Relaxed structures from a DFT study of O on Sb's site in AlSb (F-43m)

They can include metastable forms and reference structures, such as a clean host or a free molecule. Learned potentials proposed many of the starting structures, and made any amorphous part.

A periodic cell (Al27OSb26, charge +1), relaxed in HSE06:
54
Lattice="9.2372 0 -9.2372 0 9.2372 -9.2372 9.2372 9.2372 0" pbc="T T T"
Al 15.404 15.408 -18.424
O 10.764 10.792 -17.869
Sb 13.688 13.7 -17.06
Sb 17.111 17.121 -17.033
Sb 16.911 13.905 -13.95
Sb 13.897 16.923 -13.956
Sb 10.756 7.65 -13.801
Sb 7.659 10.754 -13.79
Sb 13.924 10.847 -13.794
Sb 10.845 13.933 -13.776
Al 18.441 12.376 -12.397
Al 15.41 15.421 -12.367
Al 9.277 9.263 -12.268
Al 12.322 12.316 -12.252
Al 6.12 12.347 -12.238
Sb 10.747 4.576 -10.775
Sb 7.7 7.707 -10.795
Sb 13.882 7.708 -10.756
Sb 4.568 10.747 -10.771
Sb 17.001 10.837 -10.776
Sb 13.887 13.898 -10.787
Sb 10.834 17.016 -10.773
Sb 10.796 10.789 -10.728
Sb 7.707 13.884 -10.745
Al 9.268 6.187 -9.267
Al 6.184 9.271 -9.262
Al 15.388 12.304 -9.267
Al 12.296 15.393 -9.266
Al 9.612 0.386 -9.245
Al 12.339 9.231 -9.215
Al 9.238 12.332 -9.216
Sb 7.678 4.656 -7.752
Sb 4.653 7.678 -7.747
Sb 10.778 7.707 -7.694
Sb 7.7 10.785 -7.694
Sb 13.868 10.8 -7.699
Sb 10.794 13.871 -7.698
Al 3.088 3.09 -6.156
Al 12.348 6.128 -6.231
Al 15.449 9.242 -6.23
Al 9.257 9.261 -6.158
Al 6.123 12.362 -6.237
Al 9.229 15.446 -6.234
Al 6.172 6.169 -6.123
Al 8.934 3.43 -5.811
Al 3.422 8.932 -5.814
Sb 4.628 4.625 -4.606
Sb 7.719 7.721 -4.614
Sb 10.789 10.799 -4.622
Al 12.371 9.21 -3.165
Al 3.113 6.116 -3.007
Al 9.238 6.232 -3.008
Al 6.225 9.239 -3.019
Al 2.692 2.699 -0.015

A periodic cell (Al27OSb26, net moment 1 μB), relaxed in HSE06:
54
Lattice="9.2372 0 -9.2372 0 9.2372 -9.2372 9.2372 9.2372 0" pbc="T T T"
Al 12.049 11.825 -18.213
O 11.155 10.355 -17.323
Sb 13.729 13.724 -16.981
Sb 17.083 17.062 -16.943
Al 9.237 6.164 -15.392
Al 6.195 9.254 -15.405
Al 15.36 12.318 -15.407
Al 12.315 15.364 -15.41
Sb 10.788 7.824 -14.003
Sb 13.731 10.741 -14.004
Sb 16.949 13.825 -13.874
Sb 13.893 16.906 -13.901
Sb 7.634 10.823 -13.791
Sb 10.758 13.939 -13.778
Al 9.247 9.252 -12.353
Al 12.313 12.299 -12.358
Al 12.363 18.446 -12.356
Al 9.248 3.084 -12.284
Al 12.266 6.194 -12.292
Al 15.379 9.287 -12.298
Al 15.42 15.369 -12.341
Sb 7.743 7.667 -10.815
Sb 13.843 7.722 -10.764
Sb 10.775 10.786 -10.787
Sb 13.892 13.807 -10.812
Sb 4.569 10.75 -10.723
Sb 17.084 10.748 -10.652
Sb 7.678 13.891 -10.717
Sb 10.836 16.979 -10.734
Sb 10.818 4.488 -10.649
Al 6.202 9.208 -9.279
Al 12.357 15.346 -9.274
Al 6.2 3.063 -9.23
Al 9.252 6.128 -9.233
Al 15.374 6.193 -9.188
Al 12.304 9.254 -9.224
Al 9.24 12.314 -9.229
Al 0.477 9.455 -8.993
Sb 4.576 7.744 -7.752
Sb 7.625 4.698 -7.674
Sb 10.775 7.694 -7.694
Sb 7.686 10.778 -7.703
Sb 13.865 10.787 -7.694
Sb 10.785 13.864 -7.703
Al 2.825 9.459 -6.642
Al 9.246 9.256 -6.164
Al 12.31 12.316 -6.155
Al 6.079 6.246 -6.105
Al 9.116 3.232 -6.03
Sb 4.561 4.656 -4.594
Sb 7.683 7.758 -4.6
Sb 10.784 10.777 -4.603
Al 6.079 3.15 -2.997
Al 9.189 6.245 -2.997

A periodic cell (Al27OSb26, charge -1), relaxed in HSE06:
54
Lattice="9.2372 0 -9.2372 0 9.2372 -9.2372 9.2372 9.2372 0" pbc="T T T"
Al 15.354 15.379 -18.442
Al 11.547 11.873 -17.711
O 11.076 10.022 -17.238
Sb 13.68 13.758 -17.01
Sb 17.04 16.965 -16.941
Al 6.278 9.298 -15.395
Al 15.309 12.337 -15.442
Al 12.381 15.447 -15.398
Sb 13.714 10.69 -14.05
Sb 10.778 7.726 -13.964
Sb 7.837 10.963 -14
Sb 16.926 13.776 -13.855
Sb 13.936 17 -13.875
Sb 10.788 13.974 -13.838
Al 9.236 9.301 -12.44
Al 12.316 12.3 -12.422
Al 15.429 15.389 -12.353
Al 12.282 6.147 -12.275
Al 3.174 9.271 -12.279
Al 15.392 9.285 -12.309
Al 6.103 12.285 -12.263
Al 9.281 3.107 -12.234
Sb 7.712 7.767 -10.862
Sb 13.926 13.764 -10.85
Sb 13.853 7.72 -10.773
Sb 10.786 10.788 -10.829
Sb 7.667 13.852 -10.757
Sb 10.862 16.9 -10.791
Sb 10.844 4.531 -10.605
Sb 17.131 10.699 -10.633
Sb 4.409 10.902 -10.569
Al 9.234 6.217 -9.302
Al 6.118 9.273 -9.332
Al 9.231 12.29 -9.254
Al 12.378 15.285 -9.303
Al 6.264 3.067 -9.236
Al 12.32 9.276 -9.238
Al 0.453 9.234 -8.992
Sb 4.629 7.663 -7.786
Sb 7.68 4.74 -7.705
Sb 10.782 7.728 -7.703
Sb 7.655 10.778 -7.717
Sb 13.91 10.791 -7.706
Sb 10.792 13.821 -7.715
Al 2.828 9.232 -6.615
Al 9.53 3.271 -6.452
Al 9.253 9.29 -6.171
Al 12.332 12.292 -6.152
Al 6.117 6.201 -6.108
Al 9.222 15.329 -6.148
Sb 4.596 4.617 -4.586
Sb 7.699 7.756 -4.617
Sb 10.795 10.782 -4.574
Al 9.192 6.197 -3.041

A periodic cell (Al27OSb26, charge -2, net moment 1 μB), relaxed in HSE06:
54
Lattice="9.2372 0 -9.2372 0 9.2372 -9.2372 9.2372 9.2372 0" pbc="T T T"
Al 12.078 12.312 -18.032
Sb 13.895 13.868 -16.855
Sb 16.917 16.824 -16.917
O 11.069 11.611 -16.654
Al 11.42 9.729 -16.286
Al 9.688 12.306 -15.64
Al 6.253 9.236 -15.379
Al 9.238 6.118 -15.31
Al 15.341 12.233 -15.282
Al 12.391 15.454 -15.321
Sb 13.661 10.573 -14.054
Sb 10.813 7.841 -14.028
Sb 7.871 10.863 -13.985
Sb 16.962 13.765 -13.784
Sb 10.857 13.866 -13.819
Sb 13.939 16.992 -13.773
Al 12.249 6.211 -12.381
Al 9.257 9.22 -12.378
Al 15.361 9.322 -12.353
Al 12.431 12.234 -12.373
Al 6.202 6.112 -12.271
Al 9.246 3.002 -12.183
Al 3.095 9.233 -12.222
Sb 7.701 7.742 -10.771
Sb 13.845 7.704 -10.818
Sb 10.797 10.776 -10.806
Sb 7.684 13.81 -10.792
Sb 10.795 16.821 -10.795
Sb 10.814 4.588 -10.691
Sb 13.927 13.764 -10.749
Sb 17.082 10.575 -10.629
Sb 4.49 10.861 -10.604
Al 6.292 3.002 -9.228
Al 3.165 6.119 -9.236
Al 9.232 6.171 -9.24
Al 6.097 9.223 -9.215
Al 12.332 9.239 -9.239
Al 9.249 12.289 -9.228
Al 0.301 9.077 -8.938
Sb 7.785 4.584 -7.658
Sb 10.803 7.697 -7.673
Sb 4.443 7.849 -7.659
Sb 7.673 10.776 -7.678
Sb 13.904 10.758 -7.686
Sb 10.786 13.849 -7.689
Al 6.091 6.212 -6.223
Al 12.323 12.288 -6.152
Al 9.238 9.238 -6.142
Sb 4.607 4.633 -4.629
Sb 7.659 7.704 -4.63
Sb 10.79 10.758 -4.569
Al 6.133 3.033 -3.104
Al 9.204 6.129 -3.115
Al 6.124 6.131 -0.036

A periodic cell (Al27OSb26, charge -3), relaxed in HSE06:
54
Lattice="9.2372 0 -9.2372 0 9.2372 -9.2372 9.2372 9.2372 0" pbc="T T T"
Al 12.084 12.313 -18.052
Sb 13.899 13.867 -16.868
Sb 16.924 16.836 -16.925
O 11.054 11.669 -16.682
Al 11.414 9.807 -16.286
Al 9.682 12.297 -15.639
Al 6.26 9.232 -15.375
Al 9.243 6.137 -15.298
Al 15.319 12.215 -15.279
Al 12.391 15.438 -15.321
Sb 13.635 10.523 -14.079
Sb 10.852 7.849 -14.027
Sb 7.876 10.867 -13.981
Sb 16.96 13.754 -13.794
Sb 10.845 13.863 -13.816
Sb 13.94 16.983 -13.773
Al 12.229 6.204 -12.381
Al 9.265 9.204 -12.387
Al 15.36 9.358 -12.354
Al 12.433 12.216 -12.393
Al 6.202 6.097 -12.269
Al 6.127 12.242 -12.346
Al 9.236 2.994 -12.171
Al 3.097 9.226 -12.216
Sb 7.702 7.733 -10.768
Sb 13.847 7.706 -10.83
Sb 10.794 10.774 -10.805
Sb 7.675 13.814 -10.801
Sb 10.785 16.829 -10.79
Sb 10.821 4.576 -10.69
Sb 13.917 13.752 -10.748
Sb 17.094 10.547 -10.618
Sb 4.492 10.863 -10.6
Al 6.306 2.995 -9.236
Al 3.177 6.14 -9.23
Al 9.233 6.151 -9.236
Al 6.088 9.208 -9.206
Al 12.337 9.233 -9.243
Al 9.247 12.301 -9.23
Al 0.33 9.115 -8.912
Sb 10.804 7.692 -7.673
Sb 7.673 10.775 -7.68
Sb 13.907 10.758 -7.686
Sb 10.788 13.86 -7.688
Sb 7.789 4.57 -7.644
Sb 4.439 7.863 -7.62
Al 6.089 6.207 -6.241
Al 9.235 9.232 -6.138
Al 12.326 12.294 -6.149
Sb 4.61 4.635 -4.623
Sb 7.647 7.706 -4.629
Sb 10.79 10.758 -4.567
Al 9.208 6.139 -3.117
Al 6.127 6.144 -0.03

A periodic cell (Al27OSb26, charge +1), relaxed in DD-RSH-CAM:
54
Lattice="9.2372 0 -9.2372 0 9.2372 -9.2372 9.2372 9.2372 0" pbc="T T T"
Al 15.406 15.411 -18.408
O 10.772 10.792 -17.868
Sb 13.687 13.695 -17.066
Sb 17.124 17.131 -17.036
Sb 16.912 13.901 -13.951
Sb 13.896 16.92 -13.957
Sb 10.753 7.652 -13.805
Sb 7.656 10.753 -13.794
Sb 13.929 10.846 -13.795
Sb 10.842 13.935 -13.782
Al 18.442 12.375 -12.398
Al 15.409 15.416 -12.37
Al 9.274 9.263 -12.271
Al 12.321 12.317 -12.257
Al 12.347 6.119 -12.242
Al 15.461 9.236 -12.246
Al 6.12 12.347 -12.236
Al 9.236 15.466 -12.24
Sb 10.749 4.573 -10.774
Sb 7.698 7.705 -10.795
Sb 4.564 10.751 -10.771
Sb 17.009 10.834 -10.772
Sb 13.887 13.896 -10.787
Sb 10.832 17.02 -10.773
Sb 13.882 7.702 -10.744
Sb 10.794 10.791 -10.731
Sb 7.7 13.888 -10.738
Al 9.269 6.185 -9.268
Al 6.183 9.273 -9.265
Al 15.391 12.301 -9.267
Al 12.296 15.396 -9.266
Al 9.633 0.403 -9.242
Al 12.339 9.235 -9.214
Al 9.238 12.335 -9.217
Sb 7.676 4.659 -7.749
Sb 4.653 7.682 -7.746
Sb 10.782 7.704 -7.696
Sb 7.699 10.788 -7.696
Sb 13.871 10.799 -7.697
Sb 10.792 13.875 -7.698
Al 3.086 3.089 -6.159
Al 12.353 6.123 -6.237
Al 15.45 9.235 -6.233
Al 9.254 9.258 -6.164
Al 6.122 12.363 -6.242
Al 9.223 15.447 -6.236
Al 6.17 6.172 -6.118
Al 8.933 3.429 -5.812
Al 3.421 8.936 -5.812
Sb 4.623 4.623 -4.605
Sb 7.721 7.724 -4.609
Sb 10.787 10.795 -4.626
Al 12.372 9.208 -3.168
Al 2.681 2.689 -0.016

A periodic cell (Al27OSb26, net moment 1 μB), relaxed in DD-RSH-CAM:
54
Lattice="9.2372 0 -9.2372 0 9.2372 -9.2372 9.2372 9.2372 0" pbc="T T T"
Al 12.042 11.821 -18.206
O 11.151 10.357 -17.32
Sb 13.727 13.721 -16.987
Sb 17.087 17.064 -16.946
Al 9.237 6.165 -15.392
Al 6.196 9.252 -15.408
Al 15.357 12.318 -15.407
Al 12.318 15.362 -15.414
Sb 10.792 7.826 -14.007
Sb 13.73 10.736 -14.007
Sb 16.949 13.823 -13.874
Sb 13.894 16.905 -13.903
Sb 7.635 10.82 -13.792
Sb 10.761 13.939 -13.778
Al 9.25 9.25 -12.354
Al 12.316 12.296 -12.359
Al 12.364 18.446 -12.355
Al 9.249 3.085 -12.281
Al 12.263 6.195 -12.292
Al 15.378 9.29 -12.297
Al 15.42 15.369 -12.342
Sb 7.744 7.667 -10.815
Sb 13.844 7.721 -10.765
Sb 10.776 10.786 -10.787
Sb 13.892 13.806 -10.812
Sb 17.087 10.743 -10.65
Sb 4.567 10.753 -10.72
Sb 7.677 13.893 -10.716
Sb 10.835 16.982 -10.732
Sb 10.824 4.485 -10.647
Al 6.201 9.207 -9.28
Al 12.357 15.346 -9.274
Al 6.201 3.059 -9.233
Al 9.255 6.127 -9.236
Al 15.373 6.195 -9.185
Al 12.305 9.252 -9.225
Al 9.239 12.314 -9.228
Al 0.48 9.46 -8.987
Sb 4.574 7.747 -7.75
Sb 7.625 4.697 -7.677
Sb 10.775 7.694 -7.694
Sb 7.684 10.778 -7.703
Sb 13.864 10.787 -7.694
Sb 10.784 13.866 -7.702
Al 2.818 9.464 -6.646
Al 9.246 9.257 -6.164
Al 12.31 12.316 -6.155
Al 6.078 6.247 -6.104
Al 9.115 3.234 -6.029
Sb 4.56 4.657 -4.593
Sb 7.683 7.759 -4.6
Sb 10.784 10.777 -4.601
Al 6.079 3.151 -2.997
Al 9.188 6.246 -2.996

A periodic cell (Al27OSb26, charge -1), relaxed in DD-RSH-CAM:
54
Lattice="9.2372 0 -9.2372 0 9.2372 -9.2372 9.2372 9.2372 0" pbc="T T T"
Al 15.354 15.38 -18.441
Al 11.547 11.868 -17.712
O 11.076 10.025 -17.238
Sb 13.676 13.754 -17.018
Sb 17.043 16.967 -16.944
Al 6.28 9.298 -15.396
Al 15.305 12.337 -15.443
Al 12.384 15.446 -15.399
Sb 13.712 10.685 -14.054
Sb 10.781 7.728 -13.967
Sb 7.837 10.964 -13.999
Sb 16.926 13.773 -13.855
Sb 13.936 17.001 -13.875
Sb 10.787 13.973 -13.839
Al 9.237 9.301 -12.441
Al 12.318 12.298 -12.424
Al 15.43 15.388 -12.353
Al 12.28 6.148 -12.274
Al 3.175 9.272 -12.278
Al 15.392 9.289 -12.308
Al 6.102 12.284 -12.262
Al 9.282 3.108 -12.23
Sb 7.712 7.769 -10.863
Sb 13.927 13.762 -10.851
Sb 13.854 7.72 -10.774
Sb 10.786 10.788 -10.83
Sb 7.666 13.852 -10.756
Sb 10.862 16.902 -10.79
Sb 10.851 4.528 -10.6
Sb 17.135 10.694 -10.63
Sb 4.404 10.909 -10.564
Al 9.235 6.216 -9.305
Al 6.117 9.274 -9.333
Al 9.23 12.289 -9.253
Al 12.379 15.284 -9.304
Al 6.266 3.065 -9.237
Al 12.32 9.276 -9.239
Al 0.457 9.238 -8.987
Sb 4.628 7.665 -7.786
Sb 7.681 4.74 -7.705
Sb 10.783 7.727 -7.703
Sb 7.653 10.778 -7.716
Sb 13.91 10.791 -7.707
Sb 10.792 13.821 -7.715
Al 2.823 9.236 -6.62
Al 9.528 3.265 -6.45
Al 9.254 9.291 -6.171
Al 12.331 12.292 -6.152
Al 6.116 6.202 -6.107
Al 9.221 15.329 -6.147
Sb 4.595 4.617 -4.585
Sb 7.698 7.758 -4.617
Sb 10.795 10.782 -4.571
Al 9.191 6.198 -3.04

A periodic cell (Al27OSb26, charge -2, net moment 1 μB), relaxed in DD-RSH-CAM:
54
Lattice="9.2372 0 -9.2372 0 9.2372 -9.2372 9.2372 9.2372 0" pbc="T T T"
Al 12.074 12.307 -18.026
Sb 13.895 13.866 -16.856
Sb 16.918 16.826 -16.918
O 11.07 11.605 -16.653
Al 11.421 9.731 -16.285
Al 9.694 12.301 -15.643
Al 6.255 9.238 -15.377
Al 9.239 6.119 -15.309
Al 15.338 12.231 -15.28
Al 12.392 15.454 -15.32
Sb 13.653 10.564 -14.061
Sb 10.819 7.848 -14.032
Sb 7.875 10.869 -13.988
Sb 16.962 13.763 -13.784
Sb 10.856 13.865 -13.819
Sb 13.94 16.994 -13.772
Al 12.247 6.211 -12.383
Al 9.257 9.222 -12.381
Al 15.359 9.324 -12.355
Al 12.433 12.231 -12.376
Al 6.202 6.111 -12.271
Al 9.247 3.002 -12.18
Al 3.096 9.235 -12.22
Sb 7.701 7.744 -10.771
Sb 13.845 7.705 -10.82
Sb 10.797 10.776 -10.807
Sb 7.682 13.809 -10.794
Sb 10.794 16.822 -10.793
Sb 10.819 4.586 -10.689
Sb 13.927 13.762 -10.748
Sb 17.083 10.572 -10.629
Sb 4.487 10.867 -10.6
Al 6.295 3.002 -9.227
Al 3.167 6.12 -9.235
Al 9.232 6.169 -9.241
Al 6.095 9.224 -9.215
Al 12.332 9.239 -9.239
Al 9.249 12.289 -9.228
Al 0.302 9.08 -8.937
Sb 7.787 4.582 -7.653
Sb 10.803 7.696 -7.673
Sb 4.439 7.855 -7.654
Sb 7.672 10.777 -7.678
Sb 13.905 10.759 -7.686
Sb 10.786 13.85 -7.689
Al 6.09 6.213 -6.225
Al 12.323 12.288 -6.151
Al 9.238 9.238 -6.143
Sb 4.608 4.634 -4.628
Sb 7.657 7.704 -4.63
Sb 10.79 10.758 -4.569
Al 6.132 3.029 -3.105
Al 9.203 6.128 -3.116
Al 6.123 6.131 -0.037

A periodic cell (Al27OSb26, charge -3), relaxed in DD-RSH-CAM:
54
Lattice="9.2372 0 -9.2372 0 9.2372 -9.2372 9.2372 9.2372 0" pbc="T T T"
Al 12.073 12.307 -18.043
Sb 13.893 13.862 -16.865
Sb 16.928 16.836 -16.927
O 11.052 11.662 -16.683
Al 11.408 9.812 -16.293
Al 9.69 12.293 -15.649
Al 6.261 9.232 -15.377
Al 9.245 6.136 -15.297
Al 15.326 12.214 -15.281
Al 12.391 15.442 -15.321
Sb 13.634 10.527 -14.079
Sb 10.855 7.857 -14.031
Sb 7.882 10.868 -13.989
Sb 16.96 13.755 -13.79
Sb 10.848 13.859 -13.822
Sb 13.938 16.989 -13.775
Al 12.228 6.202 -12.383
Al 9.266 9.207 -12.387
Al 15.359 9.358 -12.355
Al 12.431 12.215 -12.387
Al 6.201 6.102 -12.271
Al 6.129 12.234 -12.344
Al 9.242 2.993 -12.175
Al 3.094 9.227 -12.214
Sb 7.703 7.735 -10.768
Sb 13.851 7.7 -10.831
Sb 10.791 10.774 -10.799
Sb 7.671 13.815 -10.804
Sb 10.783 16.83 -10.786
Sb 10.822 4.575 -10.686
Sb 13.921 13.754 -10.749
Sb 17.091 10.553 -10.621
Sb 4.485 10.863 -10.595
Al 6.302 2.994 -9.23
Al 3.177 6.138 -9.228
Al 9.234 6.154 -9.235
Al 6.089 9.21 -9.205
Al 12.339 9.231 -9.245
Al 9.245 12.306 -9.232
Al 0.322 9.12 -8.919
Sb 10.804 7.696 -7.672
Sb 7.68 10.775 -7.684
Sb 13.902 10.756 -7.682
Sb 10.787 13.86 -7.687
Sb 7.793 4.57 -7.643
Sb 4.435 7.87 -7.618
Al 6.087 6.205 -6.242
Al 3.09 3.061 -6.148
Al 9.232 9.23 -6.136
Sb 4.616 4.633 -4.618
Sb 7.646 7.7 -4.624
Sb 10.793 10.755 -4.572
Al 9.212 6.132 -3.115
Al 6.126 6.138 -0.026

A periodic cell (Al27OSb26, net moment 1 μB), relaxed in HSE06:
54
Lattice="9.2372 0 -9.2372 0 9.2372 -9.2372 9.2372 9.2372 0" pbc="T T T"
Al 15.42 15.387 -18.418
Al 11.828 12.05 -18.245
O 10.37 11.156 -17.359
Sb 13.72 13.73 -16.99
Sb 17.063 17.087 -16.944
Al 9.487 12.042 -15.88
Al 9.246 6.189 -15.411
Al 6.174 9.244 -15.391
Al 15.355 12.312 -15.419
Al 12.313 15.351 -15.401
Sb 7.821 10.796 -13.989
Sb 10.731 13.736 -13.985
Sb 16.891 13.893 -13.91
Sb 13.833 16.944 -13.88
Sb 10.802 7.634 -13.787
Sb 13.939 10.769 -13.765
Al 18.438 12.364 -12.361
Al 3.088 9.243 -12.3
Al 9.244 9.252 -12.337
Al 6.19 12.266 -12.289
Al 12.295 12.316 -12.343
Al 9.282 15.377 -12.287
Al 15.372 15.418 -12.336
Sb 7.655 7.751 -10.806
Sb 10.786 10.773 -10.774
Sb 7.71 13.849 -10.752
Sb 13.806 13.894 -10.809
Sb 10.738 4.575 -10.731
Sb 13.879 7.681 -10.726
Sb 4.486 10.809 -10.656
Sb 16.975 10.841 -10.738
Sb 10.766 17.079 -10.656
Al 9.195 6.195 -9.273
Al 15.358 12.363 -9.268
Al 3.066 6.192 -9.223
Al 12.315 9.236 -9.218
Al 6.12 9.252 -9.222
Al 9.25 12.302 -9.218
Al 9.47 0.473 -9.018
Sb 7.751 4.569 -7.726
Sb 4.682 7.632 -7.655
Sb 10.769 7.683 -7.701
Sb 7.69 10.771 -7.687
Sb 13.866 10.792 -7.704
Sb 10.787 13.861 -7.689
Al 3.082 3.071 -6.151
Al 9.248 9.235 -6.156
Al 6.238 6.078 -6.09
Al 3.234 9.11 -5.988
Sb 4.645 4.569 -4.582
Sb 7.744 7.682 -4.585
Sb 10.768 10.786 -4.605
Al 3.132 6.085 -2.998
Al 6.238 9.193 -2.991

A periodic cell (Al27OSb26, atomic moments summing to 0.3 μB), relaxed in r2SCAN+rVV10:
54
Lattice="9.2372 0 -9.2372 0 9.2372 -9.2372 9.2372 9.2372 0" pbc="T T T"
Al 15.423 15.385 -18.42
Al 11.828 12.049 -18.245
O 10.374 11.152 -17.359
Sb 13.719 13.729 -16.999
Sb 17.062 17.089 -16.95
Al 9.491 12.038 -15.882
Al 9.244 6.192 -15.41
Al 6.178 9.245 -15.388
Al 15.35 12.314 -15.417
Al 12.314 15.345 -15.399
Sb 7.823 10.803 -13.992
Sb 10.721 13.733 -13.987
Sb 16.891 13.89 -13.91
Sb 13.828 16.948 -13.885
Sb 10.803 7.635 -13.787
Sb 13.939 10.763 -13.761
Al 18.44 12.364 -12.359
Al 3.09 9.244 -12.299
Al 9.241 9.251 -12.339
Al 6.192 12.262 -12.285
Al 12.296 12.32 -12.346
Al 9.287 15.377 -12.283
Al 15.369 15.42 -12.342
Sb 7.654 7.745 -10.808
Sb 10.787 10.773 -10.78
Sb 7.712 13.846 -10.754
Sb 13.81 13.895 -10.809
Sb 10.744 4.579 -10.731
Sb 13.877 7.683 -10.717
Sb 4.484 10.811 -10.653
Sb 16.973 10.836 -10.737
Sb 10.765 17.082 -10.654
Al 9.194 6.193 -9.27
Al 15.36 12.365 -9.264
Al 3.068 6.193 -9.223
Al 12.311 9.239 -9.213
Al 6.12 9.251 -9.223
Al 9.251 12.301 -9.22
Al 9.471 0.472 -9.018
Sb 7.751 4.57 -7.716
Sb 4.68 7.634 -7.652
Sb 10.77 7.677 -7.696
Sb 7.686 10.774 -7.688
Sb 13.869 10.789 -7.7
Sb 10.784 13.862 -7.689
Al 3.082 3.072 -6.154
Al 9.249 9.24 -6.159
Al 6.237 6.081 -6.086
Al 3.214 9.129 -6.005
Sb 4.647 4.563 -4.58
Sb 7.755 7.68 -4.587
Sb 10.771 10.786 -4.605
Al 3.137 6.087 -2.998
Al 6.241 9.186 -2.991
